Relaxed structures: V7Ge

Films of V7Ge with (100) faces were cut to different thicknesses. Each has the bulk's composition, and bare surfaces. The in-plane lattice was held at the bulk's, and all atoms relaxed.

The (100) surface of V7Ge (I4/mmm), 4.2 Å film, relaxed in r2SCAN:
16
Lattice="11.9512 0 0 0 4.2312 0 0 0 15.0977" pbc="T T F"
Ge 0 2.116 6.285
V 5.976 2.116 6.371
V 2.731 2.116 6.486
V 9.22 2.116 6.486
V 4.308 0 6.623
V 7.643 0 6.623
V 1.367 0 6.912
V 10.584 0 6.912
V 4.608 2.116 8.186
V 7.343 2.116 8.186
V 1.668 2.116 8.475
V 10.283 2.116 8.475
V 3.244 0 8.612
V 8.707 0 8.612
V 0 0 8.727
Ge 5.976 0 8.812

The (100) surface of V7Ge (I4/mmm), 4.2 Å film, relaxed in PBEsol:
16
Lattice="11.8844 0 0 0 4.1952 0 0 0 15.0977" pbc="T T F"
Ge 0 2.098 6.263
V 5.942 2.098 6.42
V 2.732 2.098 6.503
V 9.153 2.098 6.503
V 4.299 0 6.63
V 7.586 0 6.63
V 1.371 0 6.886
V 10.514 0 6.886
V 4.571 2.098 8.212
V 7.313 2.098 8.212
V 1.643 2.098 8.467
V 10.241 2.098 8.467
V 3.21 0 8.595
V 8.674 0 8.595
V 0 0 8.677
Ge 5.942 0 8.835

The (100) surface of V7Ge (I4/mmm), 6.3 Å film, relaxed in r2SCAN:
24
Lattice="11.9512 0 0 0 4.2312 0 0 0 17.1953" pbc="T T F"
Ge 0 2.116 6.448
V 2.97 2.116 6.487
V 8.982 2.116 6.487
V 4.363 0 6.557
V 7.588 0 6.557
V 5.976 2.116 6.634
V 1.539 0 6.663
V 10.412 0 6.663
V 0 0 8.598
V 3.023 0 8.598
Ge 5.976 0 8.598
V 8.929 0 8.598
V 1.57 2.116 8.598
V 4.468 2.116 8.598
V 7.483 2.116 8.598
V 10.381 2.116 8.598
V 1.539 0 10.533
V 10.412 0 10.533
V 4.363 0 10.638
V 7.588 0 10.638
V 5.976 2.116 10.561
Ge 0 2.116 10.748
V 2.97 2.116 10.709
V 8.982 2.116 10.709

The (100) surface of V7Ge (I4/mmm), 6.3 Å film, relaxed in PBEsol:
24
Lattice="11.8844 0 0 0 4.1952 0 0 0 17.1953" pbc="T T F"
Ge 0 2.098 6.448
V 2.964 2.098 6.523
V 8.92 2.098 6.523
V 4.346 0 6.567
V 7.538 0 6.567
V 1.535 0 6.676
V 10.349 0 6.676
V 5.942 2.098 6.655
V 0 0 8.598
V 3.002 0 8.598
Ge 5.942 0 8.598
V 8.882 0 8.598
V 1.56 2.098 8.598
V 4.437 2.098 8.598
V 7.447 2.098 8.598
V 10.324 2.098 8.598
V 1.535 0 10.519
V 10.349 0 10.519
V 5.942 2.098 10.541
V 4.346 0 10.629
V 7.538 0 10.629
Ge 0 2.098 10.747
V 2.964 2.098 10.672
V 8.92 2.098 10.672

The (100) surface of V7Ge (I4/mmm), 8.4 Å film, relaxed in r2SCAN:
32
Lattice="11.9512 0 0 0 4.2312 0 0 0 19.293" pbc="T T F"
Ge 0 2.116 6.31
V 2.892 2.116 6.47
V 5.976 2.116 6.548
V 9.06 2.116 6.47
V 4.363 0 6.595
V 7.588 0 6.595
V 1.449 0 6.708
V 10.502 0 6.708
V 4.431 2.116 8.471
V 7.521 2.116 8.471
V 3.009 0 8.6
V 8.942 0 8.6
V 1.553 2.116 8.563
V 10.398 2.116 8.563
V 0 0 8.665
Ge 5.976 0 8.662
Ge 0 2.116 10.631
V 5.976 2.116 10.628
V 4.423 0 10.73
V 7.529 0 10.73
V 2.967 2.116 10.693
V 8.985 2.116 10.693
V 1.545 0 10.822
V 10.406 0 10.822
V 4.526 2.116 12.585
V 7.425 2.116 12.585
V 0 0 12.745
V 1.613 2.116 12.698
V 10.338 2.116 12.698
V 3.084 0 12.823
V 8.867 0 12.823
Ge 5.976 0 12.983

The (100) surface of V7Ge (I4/mmm), 8.4 Å film, relaxed in PBEsol:
32
Lattice="11.8844 0 0 0 4.1952 0 0 0 19.293" pbc="T T F"
Ge 0 2.098 6.362
V 2.913 2.098 6.518
V 8.972 2.098 6.518
V 4.359 0 6.622
V 7.526 0 6.622
V 5.942 2.098 6.612
V 1.483 0 6.714
V 10.402 0 6.714
V 4.417 2.098 8.522
V 7.468 2.098 8.522
V 0 0 8.627
V 2.996 0 8.611
V 8.888 0 8.611
V 1.553 2.098 8.565
V 10.331 2.098 8.565
Ge 5.942 0 8.681
Ge 0 2.098 10.612
V 4.389 0 10.728
V 7.495 0 10.728
V 2.946 2.098 10.682
V 5.942 2.098 10.666
V 8.938 2.098 10.682
V 1.526 0 10.772
V 10.359 0 10.772
V 4.46 2.098 12.579
V 7.425 2.098 12.579
V 0 0 12.681
V 1.583 2.098 12.671
V 10.301 2.098 12.671
V 3.03 0 12.775
V 8.855 0 12.775
Ge 5.942 0 12.931

The (100) surface of V7Ge (I4/mmm), 10.5 Å film, relaxed in r2SCAN:
40
Lattice="11.9512 0 0 0 4.2312 0 0 0 21.3907" pbc="T T F"
Ge 0 2.116 6.287
V 2.903 2.116 6.472
V 9.049 2.116 6.472
V 4.367 0 6.575
V 7.584 0 6.575
V 5.976 2.116 6.576
V 1.448 0 6.698
V 10.503 0 6.698
V 1.555 2.116 8.545
V 4.448 2.116 8.508
V 7.503 2.116 8.508
V 10.396 2.116 8.545
V 0 0 8.617
V 3.013 0 8.594
Ge 5.976 0 8.647
V 8.938 0 8.594
V 1.585 0 10.695
V 4.405 0 10.695
V 7.546 0 10.695
V 10.366 0 10.695
Ge 0 2.116 10.695
V 2.987 2.116 10.695
V 5.976 2.116 10.695
V 8.964 2.116 10.695
Ge 5.976 0 12.743
V 0 0 12.773
V 3.013 0 12.797
V 8.938 0 12.797
V 1.555 2.116 12.845
V 10.396 2.116 12.845
V 4.448 2.116 12.883
V 7.503 2.116 12.883
V 1.448 0 14.693
V 10.503 0 14.693
V 4.367 0 14.816
V 7.584 0 14.816
V 5.976 2.116 14.815
V 2.903 2.116 14.919
V 9.049 2.116 14.919
Ge 0 2.116 15.104

The (100) surface of V7Ge (I4/mmm), 10.5 Å film, relaxed in PBEsol:
40
Lattice="11.8844 0 0 0 4.1952 0 0 0 21.3907" pbc="T T F"
Ge 0 2.098 6.313
V 2.905 2.098 6.528
V 8.979 2.098 6.528
V 4.355 0 6.611
V 7.53 0 6.611
V 5.942 2.098 6.629
V 1.455 0 6.723
V 10.43 0 6.723
V 4.419 2.098 8.547
V 7.465 2.098 8.547
V 0 0 8.62
V 2.991 0 8.61
V 8.893 0 8.61
V 1.544 2.098 8.564
V 10.34 2.098 8.564
Ge 5.942 0 8.67
V 1.566 0 10.695
V 4.371 0 10.695
V 7.514 0 10.695
V 10.318 0 10.695
Ge 0 2.098 10.695
V 2.96 2.098 10.695
V 5.942 2.098 10.695
V 8.925 2.098 10.695
Ge 5.942 0 12.721
V 0 0 12.771
V 2.991 0 12.781
V 8.893 0 12.781
V 1.544 2.098 12.827
V 4.419 2.098 12.844
V 7.465 2.098 12.844
V 10.34 2.098 12.827
V 1.455 0 14.667
V 10.43 0 14.667
V 4.355 0 14.779
V 7.53 0 14.779
V 5.942 2.098 14.761
V 2.905 2.098 14.863
V 8.979 2.098 14.863
Ge 0 2.098 15.078
